Relaxed structures: ZrIrGa2

Films of ZrIrGa2 were cut with (001), (010) or (110) faces. Each has the bulk's composition, and bare surfaces. Indices refer to the conventional cell of the ordered crystal (Cmcm). The in-plane lattice was held at the bulk's, and all atoms relaxed.

ZrIrGa2 (Cmcm), relaxed in PBEsol:
{"group": "Cmcm", "cell": {"a": 4.216, "b": 9.694, "c": 6.39}, "sites": [["Ga", "8f", 0, 0.3712, 0.5478], ["Ir", "4c", 0, 0.1998, 0.25], ["Zr", "4c", 0, 0.0857, 0.75]]}

ZrIrGa2 (Cmcm), relaxed in r2SCAN+rVV10:
{"group": "Cmcm", "cell": {"a": 4.226, "b": 9.707, "c": 6.417}, "sites": [["Ga", "8f", 0, 0.3708, 0.5485], ["Ir", "4c", 0, 0.2006, 0.25], ["Zr", "4c", 0, 0.0852, 0.75]]}

The (001) surface of ZrIrGa2 (Cmcm), 12.8 Å film, relaxed in r2SCAN:
16
Lattice="4.2319 0 0 -2.1159 4.8666 0 0 0 25.1734" pbc="T T F"
Ga 2.116 1.232 6.5
Ir 0 1.96 7.614
Zr 2.116 3.992 7.866
Ga 2.116 1.227 9.075
Ga 0 3.553 9.657
Zr 0 0.823 11.002
Ir 2.116 2.908 10.954
Ga 0 3.602 12.274
Ga 2.116 1.264 12.9
Ir 0 1.958 14.219
Zr 2.116 4.044 14.171
Ga 2.116 1.314 15.516
Ga 0 3.64 16.098
Zr 0 0.874 17.307
Ir 2.116 2.906 17.559
Ga 0 3.634 18.674

The (001) surface of ZrIrGa2 (Cmcm), 12.8 Å film, relaxed in PBEsol:
16
Lattice="4.2161 0 0 -2.1081 4.8472 0 0 0 25.1734" pbc="T T F"
Ga 2.108 1.058 6.575
Ir 0 1.929 7.666
Zr 2.108 3.914 7.899
Ga 2.108 1.212 9.121
Ga 0 3.543 9.684
Zr 0 0.824 11.014
Ir 2.108 2.909 10.97
Ga 0 3.596 12.282
Ga 2.108 1.251 12.891
Ir 0 1.938 14.203
Zr 2.108 4.023 14.159
Ga 2.108 1.305 15.49
Ga 0 3.635 16.053
Zr 0 0.933 17.275
Ir 2.108 2.918 17.507
Ga 0 3.789 18.598

The (001) surface of ZrIrGa2 (Cmcm), 12.8 Å film, relaxed in r2SCAN+rVV10:
16
Lattice="4.2253 0 0 -2.1127 4.8533 0 0 0 25.1734" pbc="T T F"
Ga 2.113 1.193 6.527
Ir 0 1.951 7.637
Zr 2.113 3.969 7.882
Ga 2.113 1.22 9.092
Ga 0 3.546 9.672
Zr 0 0.823 11.008
Ir 2.113 2.903 10.963
Ga 0 3.596 12.275
Ga 2.113 1.257 12.898
Ir 0 1.95 14.211
Zr 2.113 4.03 14.165
Ga 2.113 1.307 15.502
Ga 0 3.633 16.081
Zr 0 0.884 17.291
Ir 2.113 2.902 17.536
Ga 0 3.66 18.647

The (010) surface of ZrIrGa2 (Cmcm), 9.7 Å film, relaxed in r2SCAN:
16
Lattice="6.4519 0 0 0 4.2319 0 0 0 21.0393" pbc="T T F"
Zr 1.613 0 6.803
Ga 3.565 2.116 6.846
Ga 6.113 2.116 6.846
Ir 4.839 0 7.554
Ir 1.613 2.116 8.612
Ga 0.276 0 9.288
Ga 2.95 0 9.288
Zr 4.839 2.116 9.693
Zr 1.613 2.116 11.347
Ga 3.502 0 11.752
Ga 6.176 0 11.752
Ir 4.839 2.116 12.427
Ir 1.613 0 13.485
Zr 4.839 0 14.237
Ga 0.339 2.116 14.193
Ga 2.887 2.116 14.193

The (010) surface of ZrIrGa2 (Cmcm), 9.7 Å film, relaxed in PBEsol:
16
Lattice="6.39 0 0 0 4.2161 0 0 0 21.0393" pbc="T T F"
Zr 1.598 0 6.826
Ga 3.518 2.108 6.845
Ga 6.067 2.108 6.845
Ir 4.793 0 7.55
Ir 1.598 2.108 8.632
Ga 0.268 0 9.297
Ga 2.927 0 9.297
Zr 4.793 2.108 9.682
Zr 1.598 2.108 11.357
Ga 3.463 0 11.742
Ga 6.122 0 11.742
Ir 4.793 2.108 12.408
Ir 1.598 0 13.489
Zr 4.793 0 14.213
Ga 0.323 2.108 14.194
Ga 2.872 2.108 14.194

The (010) surface of ZrIrGa2 (Cmcm), 9.7 Å film, relaxed in r2SCAN+rVV10:
16
Lattice="6.4177 0 0 0 4.2253 0 0 0 21.0393" pbc="T T F"
Zr 1.604 0 6.796
Ga 3.542 2.113 6.846
Ga 6.085 2.113 6.846
Ir 4.813 0 7.56
Ir 1.604 2.113 8.625
Ga 0.279 0 9.294
Ga 2.93 0 9.294
Zr 4.813 2.113 9.684
Zr 1.604 2.113 11.356
Ga 3.488 0 11.745
Ga 6.139 0 11.745
Ir 4.813 2.113 12.414
Ir 1.604 0 13.479
Zr 4.813 0 14.243
Ga 0.333 2.113 14.193
Ga 2.876 2.113 14.193

The (110) surface of ZrIrGa2 (Cmcm), 7.7 Å film, relaxed in r2SCAN:
16
Lattice="6.4519 0 0 0 5.3067 0 0 0 20.0686" pbc="T T F"
Zr 1.613 4.301 6.847
Ir 4.839 3.368 7.206
Ga 0.346 1.803 7.281
Ga 2.88 1.803 7.281
Ga 3.544 5.053 8.625
Ga 6.133 5.053 8.625
Ir 1.613 3.394 9.26
Zr 4.839 2.502 9.566
Zr 1.613 0.87 10.502
Ir 4.839 5.284 10.808
Ga 0.318 3.625 11.444
Ga 2.908 3.625 11.444
Ga 3.572 1.568 12.788
Ga 6.106 1.568 12.788
Ir 1.613 0.004 12.863
Zr 4.839 4.377 13.222

The (110) surface of ZrIrGa2 (Cmcm), 7.7 Å film, relaxed in PBEsol:
16
Lattice="6.39 0 0 0 5.2858 0 0 0 20.0686" pbc="T T F"
Zr 1.598 4.293 6.853
Ir 4.793 3.386 7.209
Ga 0.333 1.799 7.283
Ga 2.862 1.799 7.283
Ga 3.502 5.047 8.642
Ga 6.083 5.047 8.642
Ir 1.598 3.37 9.247
Zr 4.793 2.494 9.566
Zr 1.598 0.864 10.503
Ir 4.793 5.274 10.822
Ga 0.307 3.598 11.426
Ga 2.888 3.598 11.426
Ga 3.528 1.56 12.786
Ga 6.057 1.56 12.786
Ir 1.598 5.258 12.86
Zr 4.793 4.351 13.216

The (110) surface of ZrIrGa2 (Cmcm), 7.7 Å film, relaxed in r2SCAN+rVV10:
16
Lattice="6.4177 0 0 0 5.2931 0 0 0 20.0686" pbc="T T F"
Zr 1.604 4.296 6.842
Ir 4.813 3.378 7.201
Ga 0.339 1.8 7.286
Ga 2.87 1.8 7.286
Ga 3.523 5.046 8.633
Ga 6.104 5.046 8.633
Ir 1.604 3.385 9.254
Zr 4.813 2.496 9.563
Zr 1.604 0.867 10.506
Ir 4.813 5.271 10.814
Ga 0.314 3.61 11.436
Ga 2.895 3.61 11.436
Ga 3.548 1.563 12.783
Ga 6.078 1.563 12.783
Ir 1.604 5.279 12.867
Zr 4.813 4.36 13.227
